NaBiO3 (Fd-3m)

This crystal was modelled from NaSbO3 (Fd-3m) by replacing Sb by Bi.

How was it computed?
Structure relaxed by PBE in the program VASP. Relaxed separately: the machine-learned potential MACE-MPA-0.

Computing times, on virtual CPUs of a shared server
Method | k-points | One run
PBE (VASP) | 5×5×5 | 4.1 min on 2 CPUs
MACE-MPA-0 | n/a | under 1 s on 1 CPU
One run is the wall time to compute the 20-atom cell from scratch, at fixed geometry with those k-points, plus any analysis of its bands, orbitals and charges, which differs between methods.

Spin-orbit coupling is left out of the properties listed below, though the crystal holds Bi.

Where are the atoms?
{"space_group": "Fd-3m (No. 227, origin choice 1)", "abc_angstrom": [10.889, 10.889, 10.889], "angles": [90, 90, 90], "sites": [["O", "48f", 0, 0, 0.2906], ["Na", "16c", 0.125, 0.125, 0.125], ["Bi", "16d", 0.125, 0.125, 0.625]]}

Na has 6 O at 2.64 Å; Bi has 6 O at 2.13 Å.

What is known of its stability?
At 0 K, MACE-MPA-0 finds no imaginary vibration at the zone centre.

What does the calculation predict?
Method | Band gap (eV) | Formation energy (eV/atom) | Volume per atom (Å³) | Bulk modulus (GPa)
PBE | 0.03 | −1.108 | 16.14 | n/a
MACE-MPA-0 | n/a | −1.244 | 16.15 | 73

The PBE gap is so narrow that the bands may be crossed or inverted.

What has been measured?
A sample of this composition has been made, with a cell that fits R-3 (Kumada et al., 2000).